Relaxed structures: Al2PAs

In Al2PAs, every Al atom was replaced by Ga or In. Each began in the structure of Al2PAs, and the atoms and the lattice relaxed within its symmetry.

Ga2PAs (R3m), held on the lattice of Al2PAs, relaxed in PBE (Quantum ESPRESSO):
{"group": "R3m", "cell": {"a": 3.972, "c": 19.467}, "sites": [["As", "3a", 0, 0, 0.3751], ["Ga", "3a", 0, 0, 0.5026], ["Ga", "3a", 0, 0, 0.9973], ["P", "3a", 0, 0, 0.8749]]}
